Trigonal PbCaSn2O6 from first principles

PbCaSn2O6 was modelled from BaCaTi2O6 (R3m; itself made from BaTiO3 by substitution) by replacing Ba by Pb, then replacing Ti by Sn.

VASP relaxed the cell in PBEsol, with PBE PAW potentials (O, Ca_sv, Sn_d, Pb_d), a 520 eV cutoff, Gaussian smearing of 0.1 eV. A copy was also relaxed with the machine-learned potential MACE-MPA-0.

Computing times, on virtual CPUs of a shared server
Method | k-points | One run
PBEsol (VASP) | 7×7×7 | 3.8 min on 1 CPU
MACE-MPA-0 | n/a | under 1 s on 1 CPU
One run is the wall time to compute the 10-atom cell from scratch, at fixed geometry with those k-points, plus any analysis of its bands, orbitals and charges, which differs between methods.

A machine-learned potential finds that this structure, once disturbed, distorts and gains at least 68 meV per atom. Spin-orbit coupling is left out of the properties listed below, though the crystal holds Pb.

Band gap (eV): PBEsol gives 1.31
Formation energy (eV/atom): PBEsol gives −1.847, MACE-MPA-0 gives −1.895
Volume per atom (Å³): PBEsol gives 13.56, MACE-MPA-0 gives 14.06
Harmonic-mean electron mass (m_e): PBEsol gives 0.247

In PBEsol the gap is direct; the valence edge is mainly O p; the conduction edge is mainly Sn s and O s.

At 0 K, MACE-MPA-0 finds it unstable, with imaginary vibration at the zone centre (down to 185i cm⁻¹).

The crystal is trigonal (R3m). Its primitive cell in POSCAR format:
PbCaSn2O6
1.0
2.8681 -1.6559 -4.7601
-2.8681 -1.6559 -4.7601
0 3.3118 -4.7601
O Ca Sn Pb
6 1 2 1
Direct
0.5039 0.0305 0.5039
0.0305 0.5039 0.5039
0.5039 0.5039 0.0305
0.0039 0.5293 0.0039
0.5293 0.0039 0.0039
0.0039 0.0039 0.5293
0.4729 0.4729 0.4729
0.75 0.75 0.75
0.2507 0.2507 0.2507
0.9801 0.9801 0.9801